Relaxed structures: MgPd4In3

One point defect at a time was put into MgPd4In3: Mg vacancy; Pd-on-Mg antisite; Pd-on-In antisite (8-fold site). The perfect cell has 32 atoms. Its lattice was held, and the atoms relaxed.

MgPd4In3 (I4/mmm), relaxed in r2SCAN:
{"group": "I4/mmm", "cell": {"a": 4.586, "c": 12.956}, "sites": [["In", "2b", 0, 0, 0.5], ["In", "4e", 0, 0, 0.248], ["Mg", "2a", 0, 0, 0], ["Pd", "8g", 0, 0.5, 0.1247]]}

MgPd4In3 (I4/mmm), relaxed in PBEsol:
{"group": "I4/mmm", "cell": {"a": 4.561, "c": 12.878}, "sites": [["In", "2b", 0, 0, 0.5], ["In", "4e", 0, 0, 0.2481], ["Mg", "2a", 0, 0, 0], ["Pd", "8g", 0, 0.5, 0.1248]]}

MgPd4In3 (I4/mmm), relaxed in r2SCAN+D3(BJ)-ATM:
{"group": "I4/mmm", "cell": {"a": 4.57, "c": 12.912}, "sites": [["In", "2b", 0, 0, 0.5], ["In", "4e", 0, 0, 0.248], ["Mg", "2a", 0, 0, 0], ["Pd", "8g", 0, 0.5, 0.1245]]}

A neutral Mg vacancy in MgPd4In3 (I4/mmm), 32-atom cell, relaxed in r2SCAN:
{"group": "I4/mmm", "cell": {"a": 6.486, "c": 25.912}, "sites": [["In", "4c", 0, 0.5, 0], ["In", "4e", 0, 0, 0.1205], ["In", "4e", 0, 0, 0.2502], ["In", "4e", 0, 0, 0.3764], ["In", "8g", 0, 0.5, 0.1254], ["Mg", "2b", 0, 0, 0.5], ["Mg", "4d", 0, 0.5, 0.25], ["Pd", "16m", 0.2478, 0.2478, 0.4383], ["Pd", "16m", 0.2486, 0.2486, 0.1869]]}

A neutral Mg vacancy in MgPd4In3 (I4/mmm), 32-atom cell, relaxed in PBEsol:
{"group": "I4/mmm", "cell": {"a": 6.45, "c": 25.756}, "sites": [["In", "4c", 0, 0.5, 0], ["In", "4e", 0, 0, 0.1208], ["In", "4e", 0, 0, 0.2502], ["In", "4e", 0, 0, 0.3768], ["In", "8g", 0, 0.5, 0.1252], ["Mg", "2b", 0, 0, 0.5], ["Mg", "4d", 0, 0.5, 0.25], ["Pd", "16m", 0.2488, 0.2488, 0.4385], ["Pd", "16m", 0.2488, 0.2488, 0.1867]]}

A neutral Mg vacancy in MgPd4In3 (I4/mmm), 32-atom cell, relaxed in r2SCAN+D3(BJ)-ATM:
{"group": "I4/mmm", "cell": {"a": 6.463, "c": 25.823}, "sites": [["In", "4c", 0, 0.5, 0], ["In", "4e", 0, 0, 0.1208], ["In", "4e", 0, 0, 0.2501], ["In", "4e", 0, 0, 0.3767], ["In", "8g", 0, 0.5, 0.1254], ["Mg", "2b", 0, 0, 0.5], ["Mg", "4d", 0, 0.5, 0.25], ["Pd", "16m", 0.2486, 0.2486, 0.4385], ["Pd", "16m", 0.2489, 0.2489, 0.187]]}

A neutral Pd-on-Mg antisite in MgPd4In3 (I4/mmm), 32-atom cell, relaxed in r2SCAN:
{"group": "I4/mmm", "cell": {"a": 6.486, "c": 25.912}, "sites": [["In", "4c", 0, 0.5, 0], ["In", "4e", 0, 0, 0.1205], ["In", "4e", 0, 0, 0.2499], ["In", "4e", 0, 0, 0.376], ["In", "8g", 0, 0.5, 0.1259], ["Mg", "2b", 0, 0, 0.5], ["Mg", "4d", 0, 0.5, 0.25], ["Pd", "2a", 0, 0, 0], ["Pd", "16m", 0.2457, 0.2457, 0.4378], ["Pd", "16m", 0.2488, 0.2488, 0.1874]]}

A neutral Pd-on-Mg antisite in MgPd4In3 (I4/mmm), 32-atom cell, relaxed in PBEsol:
{"group": "I4/mmm", "cell": {"a": 6.45, "c": 25.756}, "sites": [["In", "4c", 0, 0.5, 0], ["In", "4e", 0, 0, 0.1207], ["In", "4e", 0, 0, 0.2499], ["In", "4e", 0, 0, 0.3762], ["In", "8g", 0, 0.5, 0.1257], ["Mg", "2b", 0, 0, 0.5], ["Mg", "4d", 0, 0.5, 0.25], ["Pd", "2a", 0, 0, 0], ["Pd", "16m", 0.2466, 0.2466, 0.4379], ["Pd", "16m", 0.249, 0.249, 0.1872]]}

A neutral Pd-on-Mg antisite in MgPd4In3 (I4/mmm), 32-atom cell, relaxed in r2SCAN+D3(BJ)-ATM:
{"group": "I4/mmm", "cell": {"a": 6.463, "c": 25.823}, "sites": [["In", "4c", 0, 0.5, 0], ["In", "4e", 0, 0, 0.1205], ["In", "4e", 0, 0, 0.25], ["In", "4e", 0, 0, 0.3759], ["In", "8g", 0, 0.5, 0.1258], ["Mg", "2b", 0, 0, 0.5], ["Mg", "4d", 0, 0.5, 0.25], ["Pd", "2a", 0, 0, 0], ["Pd", "16m", 0.2456, 0.2456, 0.4378], ["Pd", "16m", 0.2487, 0.2487, 0.1875]]}

A neutral Pd-on-In antisite (8-fold site) in MgPd4In3 (I4/mmm), 32-atom cell, relaxed in r2SCAN:
{"group": "I4/mmm", "cell": {"a": 6.486, "c": 25.912}, "sites": [["In", "2a", 0, 0, 0], ["In", "4d", 0, 0.5, 0.25], ["In", "4e", 0, 0, 0.1263], ["In", "4e", 0, 0, 0.3793], ["In", "8g", 0, 0.5, 0.1237], ["Mg", "4c", 0, 0.5, 0], ["Mg", "4e", 0, 0, 0.2497], ["Pd", "2b", 0, 0, 0.5], ["Pd", "16m", 0.2465, 0.2465, 0.0621], ["Pd", "16m", 0.247, 0.247, 0.3129]]}

A neutral Pd-on-In antisite (8-fold site) in MgPd4In3 (I4/mmm), 32-atom cell, relaxed in PBEsol:
{"group": "I4/mmm", "cell": {"a": 6.45, "c": 25.756}, "sites": [["In", "2a", 0, 0, 0], ["In", "4d", 0, 0.5, 0.25], ["In", "4e", 0, 0, 0.1261], ["In", "4e", 0, 0, 0.3793], ["In", "8g", 0, 0.5, 0.1236], ["Mg", "4c", 0, 0.5, 0], ["Mg", "4e", 0, 0, 0.2496], ["Pd", "2b", 0, 0, 0.5], ["Pd", "16m", 0.247, 0.247, 0.3131], ["Pd", "16m", 0.247, 0.247, 0.062]]}

A neutral Pd-on-In antisite (8-fold site) in MgPd4In3 (I4/mmm), 32-atom cell, relaxed in r2SCAN+D3(BJ)-ATM:
{"group": "I4/mmm", "cell": {"a": 6.463, "c": 25.823}, "sites": [["In", "2a", 0, 0, 0], ["In", "4d", 0, 0.5, 0.25], ["In", "4e", 0, 0, 0.1262], ["In", "4e", 0, 0, 0.3791], ["In", "8g", 0, 0.5, 0.1237], ["Mg", "4c", 0, 0.5, 0], ["Mg", "4e", 0, 0, 0.2497], ["Pd", "2b", 0, 0, 0.5], ["Pd", "16m", 0.2468, 0.2468, 0.062], ["Pd", "16m", 0.2471, 0.2471, 0.3128]]}
